Orthorhombic BaCoF4 from first principles

The starting structure is Materials Project mp-556101.

VASP relaxed the atoms and the lattice in PBE+U, with PBE PAW potentials (F, Co, Ba_sv_GW), a 520 eV cutoff, Gaussian smearing of 0.05 eV, U = 3.32 eV on Co d and 4×3×3 k-points along the computed cell's own vectors. r2SCAN was run once at that geometry, with no U, from the same starting spins. The spins are collinear and spin–orbit coupling is left out, so no moment has an orbital part. An atom's moment is the part within a sphere round it, so the atoms' moments needn't add up to the cell's. In a test, such moments on V to Ni lay typically 0.2 to 0.4 μB from measured ordered moments. In a test, a search of spin orders like the one below ended with antiparallel spins for three in four known antiferromagnets, and with parallel ones for seven in eight ferromagnets.

Computing times, on virtual CPUs of a shared Intel Xeon server
Method | k-points | Work | Runs | Total CPU time
PBE+U (VASP) | 4×3×3 | 1 cell of 24 atoms, relaxed | 9 | 8.8 h
r2SCAN (VASP) | 4×3×3 | 1 cell of 24 atoms, fixed geometry | 1 | 2.2 h
A total includes any relaxation, mostly from another method's geometry, and further runs for band edges, spin states, other properties or references, whose cells and meshes can differ.

The PBE+U formation energy is against the pure elements, each relaxed by the same method but with no U on Co. It includes the fitted corrections of Wang et al. (2021) that the Materials Project uses: −0.462 eV for each F and −1.638 eV for each Co. In a test on known compounds, such values lay typically 0.05 eV per atom from measured enthalpies, and over 0.18 in one case of ten. It doesn't show whether the crystal is stable against other compounds.

The crystal is orthorhombic (Cmc21). Its 24-atom cell in JSON:
{"lattice_angstrom": [[0.0, 0.0, 5.9817], [2.0985, -7.4362, 0.0], [8.3939, 0.0, 0.0]], "species": ["F", "F", "F", "F", "F", "F", "F", "F", "F", "F", "F", "F", "F", "F", "F", "F", "Co", "Co", "Co", "Co", "Ba", "Ba", "Ba", "Ba"], "fractional": [[0.482, 0.1552, 0.4612], [0.982, 0.8448, 0.0388], [0.1745, 0.0617, 0.2346], [0.6745, 0.9383, 0.2654], [0.8072, 0.6002, 0.35], [0.3072, 0.3998, 0.15], [0.2776, 0.679, 0.3303], [0.7776, 0.321, 0.1697], [0.482, 0.1552, 0.9612], [0.982, 0.8448, 0.5388], [0.1745, 0.0617, 0.7346], [0.6745, 0.9383, 0.7654], [0.8072, 0.6002, 0.85], [0.3072, 0.3998, 0.65], [0.2776, 0.679, 0.8303], [0.7776, 0.321, 0.6697], [0.4965, 0.1716, 0.2071], [0.9965, 0.8284, 0.2929], [0.4965, 0.1716, 0.7071], [0.9965, 0.8284, 0.7929], [0.0446, 0.2974, 0.4257], [0.5446, 0.7026, 0.0743], [0.0446, 0.2974, 0.9257], [0.5446, 0.7026, 0.5743]]}

Spin moments in μB, in the same order of atoms:
PBE+U: 0.00 0.00 0.00 0.00 −0.03 0.03 −0.03 0.03 0.00 0.00 0.00 0.00 0.03 −0.03 0.03 −0.03 2.78 −2.78 −2.78 2.78 0.00 0.00 0.00 0.00
r2SCAN: 0.00 0.00 0.00 0.00 −0.03 0.03 −0.04 0.04 0.00 0.00 0.00 0.00 0.03 −0.03 0.04 −0.04 2.74 −2.74 −2.74 2.74 0.00 0.00 0.00 0.00

Net spin moment of the 24-atom cell: PBE+U gives 0.00 μB, r2SCAN gives 0.00 μB
Formation energy: PBE+U gives −3.295 eV/atom
Volume: PBE+U gives 15.56 Å³ per atom

In PBE+U the state given has antiparallel spins that cancel, and a gap at the computed k-points. Its spins started with sizes of 4 μB on Co. The cell was doubled to hold this order. The crystal was first relaxed from a start with parallel spins, and two other patterns of signs were then tried at that geometry. The lower lay 19 meV per atom of Co below the first state, so it was relaxed in its turn and is the one given. The first had parallel spins, with a net moment of 12.00 μB for this cell. An order that wasn't tried may lie lower. The relaxation kept the symmetry of the atoms and their starting spins. Any distortions of under 0.02 Å were then averaged out.

The measured lattice constant a is 4.2102 Å (Keve et al., 1970; one of 2 reports), while PBE+U gives 4.197 Å. The measured lattice constant b is 14.628 Å (Keve et al., 1970; one of 2 reports), while PBE+U gives 14.872 Å. The measured lattice constant c is 5.8519 Å (Keve et al., 1970; one of 2 reports), while PBE+U gives 5.982 Å.